Relaxed structures: Mg2AgF5

In Mg2AgF5, every F atom was replaced by H, Cl or Br. Each began in the structure of Mg2AgF5, and the atoms and the lattice relaxed within its symmetry.

Mg2AgF5 (Cmcm), relaxed in PBEsol (our DFT code):
{"group": "Cmcm", "cell": {"a": 3.888, "b": 10.252, "c": 10.012}, "sites": [["Ag", "4c", 0, 0.0717, 0.75], ["F", "4c", 0, 0.3073, 0.75], ["F", "8f", 0, 0.1767, 0.0341], ["F", "8f", 0, 0.4555, 0.1141], ["Mg", "8f", 0, 0.3573, 0.5606]]}

Mg2AgF5 (Cmcm), relaxed in vdW-DF2 (VASP):
{"group": "Cmcm", "cell": {"a": 3.943, "b": 10.437, "c": 10.266}, "sites": [["Ag", "4c", 0, 0.0724, 0.75], ["F", "4c", 0, 0.3117, 0.75], ["F", "8f", 0, 0.1778, 0.0364], ["F", "8f", 0, 0.4552, 0.1112], ["Mg", "8f", 0, 0.3577, 0.5611]]}

Mg2AgF5 (Cmcm), relaxed in r2SCAN+D3(BJ) (our DFT code):
{"group": "Cmcm", "cell": {"a": 3.891, "b": 10.039, "c": 9.972}, "sites": [["Ag", "4c", 0, 0.0644, 0.75], ["F", "4c", 0, 0.3072, 0.75], ["F", "8f", 0, 0.1751, 0.0355], ["F", "8f", 0, 0.4539, 0.1136], ["Mg", "8f", 0, 0.3565, 0.5606]]}

Mg2AgF5 (Cmcm), relaxed in PBE0-1/3 (our DFT code):
{"group": "Cmcm", "cell": {"a": 3.885, "b": 10.26, "c": 10.062}, "sites": [["Ag", "4c", 0, 0.074, 0.75], ["F", "4c", 0, 0.3111, 0.75], ["F", "8f", 0, 0.1777, 0.0347], ["F", "8f", 0, 0.4558, 0.1118], ["Mg", "8f", 0, 0.358, 0.5602]]}

Mg2AgF5 (Cmcm), relaxed in LDA (CP2K):
{"group": "Cmcm", "cell": {"a": 3.857, "b": 10.178, "c": 9.872}, "sites": [["Ag", "4c", 0, 0.0707, 0.75], ["F", "4c", 0, 0.3052, 0.75], ["F", "8f", 0, 0.1757, 0.0313], ["F", "8f", 0, 0.4551, 0.1156], ["Mg", "8f", 0, 0.3574, 0.5608]]}

Mg2AgH5 (Cmcm), unstable to distortion according to a learned potential, relaxed in PBEsol (our DFT code):
{"group": "Cmcm", "cell": {"a": 3.476, "b": 9.957, "c": 9.804}, "sites": [["Ag", "4c", 0, 0.0948, 0.75], ["H", "4c", 0, 0.2761, 0.75], ["H", "8f", 0, 0.1804, 0.0369], ["H", "8f", 0, 0.4534, 0.1258], ["Mg", "8f", 0, 0.3597, 0.5659]]}

Mg2AgH5 (Cmcm), unstable to distortion according to a learned potential, relaxed in r2SCAN (our DFT code):
{"group": "Cmcm", "cell": {"a": 3.517, "b": 10.011, "c": 9.838}, "sites": [["Ag", "4c", 0, 0.099, 0.75], ["H", "4c", 0, 0.2819, 0.75], ["H", "8f", 0, 0.18, 0.0368], ["H", "8f", 0, 0.4563, 0.1225], ["Mg", "8f", 0, 0.3595, 0.5628]]}

Mg2AgH5 (Cmcm), unstable to distortion according to a learned potential, relaxed in vdW-DF2 (VASP):
{"group": "Cmcm", "cell": {"a": 3.531, "b": 10.268, "c": 10.18}, "sites": [["Ag", "4c", 0, 0.1033, 0.75], ["H", "4c", 0, 0.2875, 0.75], ["H", "8f", 0, 0.1799, 0.0388], ["H", "8f", 0, 0.4598, 0.1177], ["Mg", "8f", 0, 0.361, 0.5639]]}

Mg2AgH5 (Cmcm), unstable to distortion according to a learned potential, relaxed in r2SCAN+D3(BJ) (our DFT code):
{"group": "Cmcm", "cell": {"a": 3.497, "b": 9.927, "c": 9.74}, "sites": [["Ag", "4c", 0, 0.0972, 0.75], ["H", "4c", 0, 0.2816, 0.75], ["H", "8f", 0, 0.1799, 0.0371], ["H", "8f", 0, 0.4557, 0.1227], ["Mg", "8f", 0, 0.3594, 0.5633]]}

Mg2AgH5 (Cmcm), unstable to distortion according to a learned potential, relaxed in PBE0-1/3 (our DFT code):
{"group": "Cmcm", "cell": {"a": 3.533, "b": 10.021, "c": 9.863}, "sites": [["Ag", "4c", 0, 0.0997, 0.75], ["H", "4c", 0, 0.2839, 0.75], ["H", "8f", 0, 0.1794, 0.0365], ["H", "8f", 0, 0.4563, 0.122], ["Mg", "8f", 0, 0.3597, 0.5625]]}

Mg2AgCl5 (Cmcm), unstable to distortion according to a learned potential, relaxed in PBEsol (our DFT code):
{"group": "Cmcm", "cell": {"a": 4.785, "b": 12.146, "c": 12.371}, "sites": [["Ag", "4c", 0, 0.0791, 0.75], ["Cl", "4c", 0, 0.2871, 0.75], ["Cl", "8f", 0, 0.17, 0.037], ["Cl", "8f", 0, 0.4512, 0.1243], ["Mg", "8f", 0, 0.3593, 0.5592]]}

Mg2AgCl5 (Cmcm), unstable to distortion according to a learned potential, relaxed in r2SCAN (our DFT code):
{"group": "Cmcm", "cell": {"a": 4.842, "b": 12.115, "c": 12.45}, "sites": [["Ag", "4c", 0, 0.072, 0.75], ["Cl", "4c", 0, 0.2863, 0.75], ["Cl", "8f", 0, 0.1686, 0.0381], ["Cl", "8f", 0, 0.4515, 0.1231], ["Mg", "8f", 0, 0.3582, 0.5591]]}

Mg2AgCl5 (Cmcm), unstable to distortion according to a learned potential, relaxed in vdW-DF2 (VASP):
{"group": "Cmcm", "cell": {"a": 4.89, "b": 12.449, "c": 12.717}, "sites": [["Ag", "4c", 0, 0.0735, 0.75], ["Cl", "4c", 0, 0.2896, 0.75], ["Cl", "8f", 0, 0.171, 0.0405], ["Cl", "8f", 0, 0.452, 0.1214], ["Mg", "8f", 0, 0.3596, 0.5606]]}

Mg2AgCl5 (Cmcm), unstable to distortion according to a learned potential, relaxed in r2SCAN+D3(BJ) (our DFT code):
{"group": "Cmcm", "cell": {"a": 4.83, "b": 11.918, "c": 12.361}, "sites": [["Ag", "4c", 0, 0.0657, 0.75], ["Cl", "4c", 0, 0.284, 0.75], ["Cl", "8f", 0, 0.1666, 0.0391], ["Cl", "8f", 0, 0.4503, 0.1236], ["Mg", "8f", 0, 0.3571, 0.5595]]}

Mg2AgCl5 (Cmcm), unstable to distortion according to a learned potential, relaxed in PBE0-1/3 (our DFT code):
{"group": "Cmcm", "cell": {"a": 4.839, "b": 12.268, "c": 12.475}, "sites": [["Ag", "4c", 0, 0.0791, 0.75], ["Cl", "4c", 0, 0.2899, 0.75], ["Cl", "8f", 0, 0.1715, 0.0379], ["Cl", "8f", 0, 0.4528, 0.122], ["Mg", "8f", 0, 0.3593, 0.5583]]}

Mg2AgCl5 (Cmcm), unstable to distortion according to a learned potential, relaxed in LDA (CP2K):
{"group": "Cmcm", "cell": {"a": 4.781, "b": 11.942, "c": 12.24}, "sites": [["Ag", "4c", 0, 0.0716, 0.75], ["Cl", "4c", 0, 0.2829, 0.75], ["Cl", "8f", 0, 0.1662, 0.0326], ["Cl", "8f", 0, 0.449, 0.1262], ["Mg", "8f", 0, 0.3588, 0.5609]]}

Mg2AgBr5 (Cmcm), unstable to distortion according to a learned potential, relaxed in PBEsol (our DFT code):
{"group": "Cmcm", "cell": {"a": 5.097, "b": 12.789, "c": 13.242}, "sites": [["Ag", "4c", 0, 0.0802, 0.75], ["Br", "4c", 0, 0.2845, 0.75], ["Br", "8f", 0, 0.1683, 0.0359], ["Br", "8f", 0, 0.4498, 0.1259], ["Mg", "8f", 0, 0.3599, 0.5589]]}

Mg2AgBr5 (Cmcm), unstable to distortion according to a learned potential, relaxed in r2SCAN (our DFT code):
{"group": "Cmcm", "cell": {"a": 5.162, "b": 12.816, "c": 13.35}, "sites": [["Ag", "4c", 0, 0.0748, 0.75], ["Br", "4c", 0, 0.2835, 0.75], ["Br", "8f", 0, 0.1675, 0.0378], ["Br", "8f", 0, 0.4508, 0.1245], ["Mg", "8f", 0, 0.3587, 0.5584]]}

Mg2AgBr5 (Cmcm), unstable to distortion according to a learned potential, relaxed in vdW-DF2 (VASP):
{"group": "Cmcm", "cell": {"a": 5.221, "b": 13.296, "c": 13.727}, "sites": [["Ag", "4c", 0, 0.0777, 0.75], ["Br", "4c", 0, 0.2867, 0.75], ["Br", "8f", 0, 0.1705, 0.0406], ["Br", "8f", 0, 0.4513, 0.123], ["Mg", "8f", 0, 0.3615, 0.5607]]}

Mg2AgBr5 (Cmcm), unstable to distortion according to a learned potential, relaxed in r2SCAN+D3(BJ) (our DFT code):
{"group": "Cmcm", "cell": {"a": 5.145, "b": 12.592, "c": 13.24}, "sites": [["Ag", "4c", 0, 0.0681, 0.75], ["Br", "4c", 0, 0.2811, 0.75], ["Br", "8f", 0, 0.1651, 0.0386], ["Br", "8f", 0, 0.4495, 0.125], ["Mg", "8f", 0, 0.3575, 0.5591]]}

Mg2AgBr5 (Cmcm), unstable to distortion according to a learned potential, relaxed in PBE0-1/3 (our DFT code):
{"group": "Cmcm", "cell": {"a": 5.162, "b": 12.949, "c": 13.356}, "sites": [["Ag", "4c", 0, 0.0811, 0.75], ["Br", "4c", 0, 0.2867, 0.75], ["Br", "8f", 0, 0.1706, 0.0378], ["Br", "8f", 0, 0.452, 0.1236], ["Mg", "8f", 0, 0.3598, 0.5575]]}

Mg2AgBr5 (Cmcm), unstable to distortion according to a learned potential, relaxed in LDA (CP2K):
{"group": "Cmcm", "cell": {"a": 5.111, "b": 12.507, "c": 13.132}, "sites": [["Ag", "4c", 0, 0.0694, 0.75], ["Br", "4c", 0, 0.2788, 0.75], ["Br", "8f", 0, 0.1615, 0.029], ["Br", "8f", 0, 0.4475, 0.1279], ["Mg", "8f", 0, 0.3586, 0.5612]]}
